Relaxed structures: Cu2In3

Hydrostatic pressure was applied to Cu2In3. The atoms and the lattice relaxed at each pressure.

Cu2In3 (C2/m), unstable to distortion according to a learned potential, relaxed in r2SCAN+D3(BJ):
{"group": "C2/m", "cell": {"a": 5.609, "b": 3.194, "c": 10.716, "beta": 99.63}, "sites": [["Cu", "4i", 0.1032, 0.5, 0.3106], ["In", "2c", 0, 0, 0.5], ["In", "4i", 0.2106, 0, 0.1236]]}

Cu2In3 (C2/m), at 2.5 GPa, relaxed in r2SCAN:
{"group": "C2/m", "cell": {"a": 5.58, "b": 3.184, "c": 10.7, "beta": 99.64}, "sites": [["Cu", "4i", 0.1033, 0.5, 0.3104], ["In", "2c", 0, 0, 0.5], ["In", "4i", 0.2104, 0, 0.1233]]}

Cu2In3 (C2/m), at 2.5 GPa, relaxed in PBEsol:
{"group": "C2/m", "cell": {"a": 5.52, "b": 3.161, "c": 10.653, "beta": 99.71}, "sites": [["Cu", "4i", 0.1037, 0.5, 0.3107], ["In", "2c", 0, 0, 0.5], ["In", "4i", 0.2098, 0, 0.1231]]}

Cu2In3 (C2/m), at 5 GPa, relaxed in r2SCAN:
{"group": "C2/m", "cell": {"a": 5.505, "b": 3.145, "c": 10.658, "beta": 99.72}, "sites": [["Cu", "4i", 0.1031, 0.5, 0.3101], ["In", "2c", 0, 0, 0.5], ["In", "4i", 0.2093, 0, 0.1224]]}

Cu2In3 (C2/m), at 5 GPa, relaxed in PBEsol:
{"group": "C2/m", "cell": {"a": 5.457, "b": 3.121, "c": 10.61, "beta": 99.73}, "sites": [["Cu", "4i", 0.1035, 0.5, 0.3103], ["In", "2c", 0, 0, 0.5], ["In", "4i", 0.2092, 0, 0.1222]]}

Cu2In3 (C2/m), at 7.5 GPa, relaxed in r2SCAN:
{"group": "C2/m", "cell": {"a": 5.443, "b": 3.11, "c": 10.623, "beta": 99.7}, "sites": [["Cu", "4i", 0.1031, 0.5, 0.3098], ["In", "2c", 0, 0, 0.5], ["In", "4i", 0.209, 0, 0.1217]]}

Cu2In3 (C2/m), at 7.5 GPa, relaxed in PBEsol:
{"group": "C2/m", "cell": {"a": 5.4, "b": 3.087, "c": 10.573, "beta": 99.72}, "sites": [["Cu", "4i", 0.1034, 0.5, 0.31], ["In", "2c", 0, 0, 0.5], ["In", "4i", 0.2088, 0, 0.1215]]}

Cu2In3 (C2/m), at 7.5 GPa, relaxed in r2SCAN+D3(BJ):
{"group": "C2/m", "cell": {"a": 5.401, "b": 3.084, "c": 10.59, "beta": 99.66}, "sites": [["Cu", "4i", 0.1031, 0.5, 0.3097], ["In", "2c", 0, 0, 0.5], ["In", "4i", 0.2088, 0, 0.1213]]}
